Relaxed structures: ZrS2

Biaxial strain was applied to ZrS2 in the (0001) plane. Positive strain is tensile. The atoms and the rest of the lattice relaxed, so that the only stress is the imposed one.

ZrS2 (P-3m1), -0.5% biaxial strain in the (0001) plane, relaxed in PBE+D3(BJ) (VASP):
{"group": "P-3m1", "cell": {"a": 3.615, "c": 5.728}, "sites": [["S", "2d", "1/3", "2/3", 0.2566], ["Zr", "1a", 0, 0, 0]]}

ZrS2 (P-3m1), -1% biaxial strain in the (0001) plane, relaxed in PBE+D3(BJ) (VASP):
{"group": "P-3m1", "cell": {"a": 3.597, "c": 5.739}, "sites": [["S", "2d", "1/3", "2/3", 0.2576], ["Zr", "1a", 0, 0, 0]]}

ZrS2 (P-3m1), -1.5% biaxial strain in the (0001) plane, relaxed in PBE+D3(BJ) (VASP):
{"group": "P-3m1", "cell": {"a": 3.579, "c": 5.748}, "sites": [["S", "2d", "1/3", "2/3", 0.2587], ["Zr", "1a", 0, 0, 0]]}

ZrS2 (P-3m1), -1.5% biaxial strain in the (0001) plane, other dimensions held, relaxed in PBE+D3(BJ) (VASP):
{"group": "P-3m1", "cell": {"a": 3.579, "c": 5.717}, "sites": [["S", "2d", "1/3", "2/3", 0.2599], ["Zr", "1a", 0, 0, 0]]}
